Relaxed structures: GeSi3O8

One point defect at a time was put into GeSi3O8: Si vacancy (site 1 of 2); Ge-on-Si antisite (site 2 of 2). The perfect cell has 24 atoms. Its lattice was held, and the atoms relaxed.

A neutral Si vacancy (site 1 of 2) in GeSi3O8 (C2), 24-atom cell, spin-polarized, relaxed in PBEsol (VASP):
23
Lattice="7.1099 0 0 0 0.0323 -7.1151 3.555 6.9943 3.5575" pbc="T T T"
O 4.828 1.045 -6.315
Si 3.69 1.766 -5.407
O 4.325 3.078 -4.68
O 3.156 0.689 -4.3
O 6.388 4.707 -3.707
Si 1.815 0.252 -3.467
Ge 5.403 3.317 -3.298
O 1.122 1.763 -3.165
O 6.071 1.654 -3.089
O 10.009 5.905 -2.926
O 4.427 3.89 -1.955
Si 3.553 5.227 -1.602
O 7.579 2.741 -1.324
O 6.76 0.788 -1.162
O 4.421 6.383 -0.882
O 9.497 4.774 -0.562
Si 5.636 0.02 -0.188
Ge 8.575 3.413 0.005
O 2.44 2.191 0.766
O 7.345 4.07 1.055
O 5.807 6.301 1.337
Si 6.929 5.323 2.009
O 8.199 6.264 2.343
